Relaxed structures: W3MoGeSi7

One point defect at a time was put into W3MoGeSi7: Si vacancy (site 7 of 7); W vacancy (site 1 of 3); Mo-on-W antisite (site 1 of 3). The perfect cell has 36 atoms. Its lattice was held, and the atoms relaxed.

W3MoGeSi7 (Cm), relaxed in PBEsol (VASP):
{"group": "Cm", "cell": {"a": 12.449, "b": 3.214, "c": 8.493, "beta": 106.89}, "sites": [["Ge", "2a", 0.0832, 0, 0.7502], ["Mo", "2a", 0.4994, 0.5, 0.0018], ["Si", "2a", 0.0828, 0.5, 0.2481], ["Si", "2a", 0.1667, 0, 0.4989], ["Si", "2a", 0.168, 0.5, 0.0061], ["Si", "2a", 0.3342, 0.5, 0.4986], ["Si", "2a", 0.3343, 0, 0.9993], ["Si", "2a", 0.4136, 0, 0.7507], ["Si", "2a", 0.4164, 0.5, 0.2502], ["W", "2a", 0.2501, 0, 0.2502], ["W", "2a", 0.252, 0.5, 0.7498], ["W", "2a", 0.4992, 0, 0.4961]]}

A neutral Si vacancy (site 7 of 7) in W3MoGeSi7 (Cm), 36-atom cell, relaxed in PBEsol (VASP):
35
Lattice="-6.2247 -4.8216 0.0195 6.2247 -4.8216 -0.0195 -2.4418 0 8.1349" pbc="T T T"
Mo -0.012 -6.418 0.009
Si -2.057 -4.822 0.012
Mo -0.012 -3.225 0.009
Si -4.13 -6.433 0.055
Si 4.215 -6.334 0.076
Si 2.126 -4.822 0.081
Si 4.215 -3.309 0.076
Si -4.13 -3.211 0.055
Si 0.349 -8.106 1.997
Si -1.66 -6.488 2.037
W 2.443 -6.476 2.021
Si 0.41 -4.822 2.017
Si -1.66 -3.155 2.037
W 2.443 -3.167 2.021
Si 0.349 -1.537 1.997
W -3.709 -4.822 2.053
Si 3.026 -4.822 3.931
Si 0.87 -6.421 4.041
Si -5.418 -4.822 4.042
W -1.237 -4.822 4.035
Si 0.87 -3.223 4.041
W -1.213 -7.997 4.07
Si -3.298 -6.43 4.065
Si -3.298 -3.213 4.065
W -1.213 -1.647 4.07
Si -2.911 -8.044 6.088
W -4.912 -6.436 6.123
Ge -0.795 -6.433 6.108
Ge -7.018 -4.822 6.115
Si -2.906 -4.822 6.11
W 1.307 -4.822 6.064
W -4.912 -3.208 6.123
Ge -0.795 -3.21 6.108
Si -2.911 -1.6 6.088
Mo -8.621 -4.822 8.115

A neutral W vacancy (site 1 of 3) in W3MoGeSi7 (Cm), 36-atom cell, relaxed in PBEsol (VASP):
35
Lattice="-6.2247 -4.8216 0.0195 6.2247 -4.8216 -0.0195 -2.4418 0 8.1349" pbc="T T T"
Mo -0.011 -6.429 0.014
Si -2.063 -4.801 0.018
Si 2.074 -4.792 0.017
Si -4.15 -3.244 0.037
Mo -0.012 -3.205 0.019
Si 4.162 -3.235 -0.001
Mo -0.012 -0.009 0.019
Si -4.152 -6.429 0.07
Si 0.423 -8.042 2.015
Si -1.66 -6.429 2.025
W 2.51 -6.429 2.017
W -3.736 -4.827 2.047
Si 0.423 -4.816 2.015
W 2.489 -3.209 2.028
Si 0.436 -1.607 2.025
Si 4.583 -4.867 2.088
Si -1.641 -3.169 2.107
W -1.222 -8.019 4.037
W -1.222 -4.839 4.037
Si 2.976 -4.837 4.033
Si -3.299 -6.429 4.069
Si 0.877 -6.429 4.051
Si -5.375 -4.821 4.084
Si -3.249 -3.199 4.053
Si 0.849 -3.215 4.064
Ge -7.047 -4.9 6.021
Ge -0.822 -3.136 6.001
Si -2.902 -8.04 6.113
W -4.916 -6.429 6.127
Ge -0.79 -6.429 6.111
Si -2.902 -4.817 6.113
W 1.317 -4.822 6.089
W -4.908 -3.214 6.108
Si -2.934 -1.607 6.134
Si -4.504 -1.607 8.134

A neutral Mo-on-W antisite (site 1 of 3) in W3MoGeSi7 (Cm), 36-atom cell, relaxed in PBEsol (VASP):
36
Lattice="-6.2247 -4.8216 0.0195 6.2247 -4.8216 -0.0195 -2.4418 0 8.1349" pbc="T T T"
Mo -0.012 -6.429 0.014
Si 2.077 -4.82 0.041
Mo 6.213 -4.823 -0.005
Mo -0.012 -3.213 0.015
Si -4.149 -6.429 0.062
Si -4.148 -3.216 0.061
Si 0.426 -8.037 2.015
Si -1.652 -6.429 2.039
W 2.504 -6.429 2.026
W -3.723 -4.823 2.045
Si 0.426 -4.821 2.015
Si 4.573 -4.825 2.023
Si -1.651 -3.211 2.043
W 2.501 -3.213 2.025
Si 0.426 -1.607 2.017
W -1.221 -8.037 4.036
W -1.221 -4.82 4.036
Si 2.945 -4.823 4.043
Mo -1.221 -1.607 4.037
Si -3.282 -6.429 4.062
Si 0.858 -6.429 4.053
Si -5.368 -4.822 4.072
Si -3.28 -3.213 4.062
Si 0.856 -3.214 4.052
Si -2.909 -8.037 6.11
W -4.919 -6.429 6.109
Ge -0.796 -6.429 6.099
Ge -7.022 -4.826 6.114
Si -2.909 -4.821 6.11
W 1.307 -4.822 6.09
W -4.917 -3.214 6.109
Ge -0.797 -3.21 6.095
Si -2.91 -1.607 6.11
Si -4.503 -8.037 8.136
Si -4.503 -4.821 8.136
Si -4.502 -1.607 8.136
